Computed properties of PtMoTe4 (C2/m)

This crystal was built from PtMoSe4 (C2/m; itself made from PtSe2 by substitution) by replacing Se by Te.

Method
VASP relaxed the cell in r2SCAN+rVV10, with PBE PAW potentials (Mo_sv, Te, Pt), a 450 eV cutoff, Gaussian smearing of 0.1 eV. A copy was also relaxed with rev-vdW-DF2 (VASP).

Computing times, on virtual CPUs of a shared Intel Xeon server
Method | k-points | One run
r2SCAN+rVV10 (VASP) | 11×7×11 | 3.9 min on 6 CPUs
rev-vdW-DF2 (VASP) | 11×7×11 | 2.1 min on 6 CPUs
SCAN (VASP) | 11×7×11 | 5.9 min on 4 CPUs
One run is the wall time to compute the 6-atom cell from scratch, at fixed geometry with those k-points, plus any analysis of its bands, orbitals and charges, which differs between methods.

A machine-learned potential finds that this structure, once disturbed, distorts and gains at least 61 meV per atom. The density of states is a broadened average over interpolated bands, and can be 20% or more from the value at the Fermi level itself.

Structure
The crystal is monoclinic (C2/m). Its primitive cell in extended XYZ format, in Å:
6
Lattice="0 3.7501 0 -3.3033 0 6.2394 3.4375 -1.875 6.0776" pbc="T T T"
Te -0.628 0 10.49
Te 0.762 1.875 1.827
Te 1.06 1.875 7.403
Te -0.926 0 4.914
Mo 0 0 0
Pt -1.652 1.875 3.12

Properties
Property | Method and value
Formation energy (eV/atom) | r2SCAN+rVV10 gives −0.171, rev-vdW-DF2 gives −0.125
Volume per atom (Å³) | r2SCAN+rVV10 gives 25.95, rev-vdW-DF2 gives 25.72
Density of states at E_F (states/eV per atom) | r2SCAN+rVV10 gives 0.45, rev-vdW-DF2 gives 0.50

It has no band gap in r2SCAN+rVV10, and the states at the Fermi level are mainly Mo d and Te p.